Relaxed structures: SrMg2ScAu4

One point defect at a time was put into SrMg2ScAu4: Mg vacancy; Sr vacancy. The perfect cell has 32 atoms. Its lattice was held, and the atoms relaxed.

SrMg2ScAu4 (R-3m), relaxed in r2SCAN (VASP):
{"group": "R-3m", "cell": {"a": 4.689, "c": 27.003}, "sites": [["Au", "6c", 0, 0, 0.1276], ["Au", "6c", 0, 0, 0.3994], ["Mg", "6c", 0, 0, 0.2377], ["Sc", "3b", 0, 0, 0.5], ["Sr", "3a", 0, 0, 0]]}

A neutral Mg vacancy in SrMg2ScAu4 (R-3m), 32-atom cell, relaxed in r2SCAN (VASP):
{"group": "R3m", "cell": {"a": 9.377, "c": 27.003}, "sites": [["Au", "3a", 0, 0, 0.0972], ["Au", "3a", 0, 0, 0.3856], ["Au", "3a", 0, 0, 0.6443], ["Au", "3a", 0, 0, 0.8951], ["Au", "9b", 0.0006, 0.5003, 0.1008], ["Au", "9b", 0.0042, 0.5021, 0.623], ["Au", "9b", 0.0056, 0.5028, 0.3692], ["Au", "9b", 0.1671, 0.3341, 0.2327], ["Mg", "3a", 0, 0, 0.7456], ["Mg", "9b", 0.0075, 0.5038, 0.736], ["Mg", "9b", 0.0117, 0.5059, 0.263], ["Sc", "3a", 0, 0, 0.996], ["Sc", "9b", 0.0228, 0.5114, 0.9997], ["Sr", "3a", 0, 0, 0.5032], ["Sr", "9b", 0.1712, 0.3424, 0.833]]}

A neutral Mg vacancy in SrMg2ScAu4 (R-3m), 32-atom cell, relaxed in PBEsol (VASP):
{"group": "R3m", "cell": {"a": 9.329, "c": 26.537}, "sites": [["Au", "3a", 0, 0, 0.1428], ["Au", "3a", 0, 0, 0.3928], ["Au", "3a", 0, 0, 0.5965], ["Au", "3a", 0, 0, 0.8846], ["Au", "9b", 0.0015, 0.5008, 0.6023], ["Au", "9b", 0.0017, 0.5009, 0.1235], ["Au", "9b", 0.0023, 0.5011, 0.3991], ["Au", "9b", 0.0061, 0.503, 0.8696], ["Mg", "3a", 0, 0, 0.2468], ["Mg", "9b", 0.0061, 0.503, 0.2371], ["Mg", "9b", 0.0086, 0.5043, 0.7611], ["Sc", "3a", 0, 0, 0.4948], ["Sc", "9b", 0.0196, 0.5098, 0.5001], ["Sr", "3a", 0, 0, 0.0039], ["Sr", "9b", 0.1723, 0.3446, 0.3329]]}

A neutral Sr vacancy in SrMg2ScAu4 (R-3m), 32-atom cell, relaxed in r2SCAN (VASP):
{"group": "R-3m", "cell": {"a": 9.377, "c": 27.003}, "sites": [["Au", "6c", 0, 0, 0.1292], ["Au", "6c", 0, 0, 0.3992], ["Au", "18h", 0.0001, 0.5, 0.3998], ["Au", "18h", 0.0029, 0.5014, 0.1265], ["Mg", "6c", 0, 0, 0.2382], ["Mg", "18h", 0.0049, 0.5024, 0.7608], ["Sc", "3b", 0, 0, 0.5], ["Sc", "9d", 0, 0.5, 0.5], ["Sr", "9e", 0, 0.5, 0]]}

A neutral Sr vacancy in SrMg2ScAu4 (R-3m), 32-atom cell, relaxed in PBEsol (VASP):
{"group": "R-3m", "cell": {"a": 9.329, "c": 26.537}, "sites": [["Au", "6c", 0, 0, 0.1296], ["Au", "6c", 0, 0, 0.3984], ["Au", "18h", 0.0006, 0.5003, 0.6017], ["Au", "18h", 0.0025, 0.5013, 0.1276], ["Mg", "6c", 0, 0, 0.2397], ["Mg", "18h", 0.005, 0.5025, 0.7588], ["Sc", "3b", 0, 0, 0.5], ["Sc", "9d", 0, 0.5, 0.5], ["Sr", "9e", 0, 0.5, 0]]}
